Relaxed structures: GeSi3O8

In GeSi3O8, one Ge atom in 4 was replaced by Al or Hf. All runs used one cell of 48 atoms, in which the atoms and the lattice relaxed.

Al substituting for Ge in GeSi3O8 (P2/m), 1 in 4, relaxed in PBE (VASP):
{"group": "C2/m", "cell": {"a": 8.574, "b": 10.969, "c": 9.577, "beta": 116.1}, "sites": [["Al", "2a", 0, 0, 0], ["Ge", "2b", 0, 0.5, 0], ["Ge", "4g", 0, 0.2467, 0], ["O", "4i", 0.0238, 0, 0.3519], ["O", "4i", 0.0254, 0.5, 0.3522], ["O", "4i", 0.2392, 0.5, 0.1635], ["O", "4i", 0.2402, 0, 0.1635], ["O", "8j", 0.0238, 0.2508, 0.3516], ["O", "8j", 0.0501, 0.3745, 0.8968], ["O", "8j", 0.0505, 0.1238, 0.8959], ["O", "8j", 0.1998, 0.1253, 0.595], ["O", "8j", 0.2011, 0.3752, 0.5944], ["O", "8j", 0.2394, 0.2492, 0.1634], ["Si", "4f", 0.25, 0.25, 0.5], ["Si", "4i", 0.2489, 0, 0.5007], ["Si", "8j", 0.1196, 0.1255, 0.7462], ["Si", "8j", 0.1222, 0.3763, 0.744]]}

Hf substituting for Ge in GeSi3O8 (P2/m), 1 in 4, relaxed in PBE (VASP):
{"group": "C2/m", "cell": {"a": 8.629, "b": 11.08, "c": 9.664, "beta": 116.16}, "sites": [["Ge", "2b", 0, 0.5, 0], ["Ge", "4g", 0, 0.2538, 0], ["Hf", "2a", 0, 0, 0], ["O", "4i", 0.0223, 0, 0.3502], ["O", "4i", 0.0289, 0.5, 0.3558], ["O", "4i", 0.2406, 0.5, 0.1635], ["O", "4i", 0.2499, 0, 0.1721], ["O", "8j", 0.0235, 0.2517, 0.3549], ["O", "8j", 0.0505, 0.3766, 0.8964], ["O", "8j", 0.0543, 0.1348, 0.8912], ["O", "8j", 0.1998, 0.1252, 0.5937], ["O", "8j", 0.2028, 0.3752, 0.5945], ["O", "8j", 0.2383, 0.2478, 0.167], ["Si", "4f", 0.25, 0.25, 0.5], ["Si", "4i", 0.2475, 0, 0.4986], ["Si", "8j", 0.117, 0.3752, 0.7375], ["Si", "8j", 0.123, 0.127, 0.7412]]}
